Computed properties of CdIn2HfO4 (P-3m1)

This crystal was built from MgCu2SnO4 (P-3m1; itself made from CuGaO2 by substitution) by replacing Mg by Cd, then replacing Cu by In, then replacing Sn by Hf.

How was it computed?
PBE+D3(BJ): plane-wave DFT, gave the structure
r2SCAN+rVV10: meta-GGA DFT, relaxed for itself

Computing times, on virtual CPUs of a shared Intel Xeon (Granite Rapids) server
Method | k-points | One run
PBE+D3(BJ) | 13×13×2 | 87 s on 1 CPU
r2SCAN+rVV10 | 13×13×2 | 59 s on 1 CPU
One run is the wall time to compute the 8-atom cell from scratch, at fixed geometry with those k-points, plus any analysis of its bands, orbitals and charges, which differs between methods.

A machine-learned potential finds that this structure, once disturbed, distorts and gains at least 104 meV per atom. The density of states is a broadened average over interpolated bands, and can be 20% or more from the value at the Fermi level itself.

Where are the atoms?
Trigonal, P-3m1 (No. 164), with a = 3.280 Å, c = 15.182 Å
O 2d (1/3, 2/3, 0.4373), 2d (1/3, 2/3, 0.0838)
Cd 1a (0, 0, 0)
In 2d (1/3, 2/3, 0.2172)
Hf 1b (0, 0, 1/2)

What does the calculation predict?
Property | PBE+D3(BJ) | r2SCAN+rVV10
Formation energy (eV/atom) | −1.602 | −1.820
Volume per atom (Å³) | 17.68 | 17.24
Density of states at E_F (states/eV per atom) | 0.20 | 0.14

It has no band gap in PBE+D3(BJ). With 17×17×3 k-points in place of 13×13×2, PBE+D3(BJ) gives a density of states at E_F of 0.15 states/eV per atom.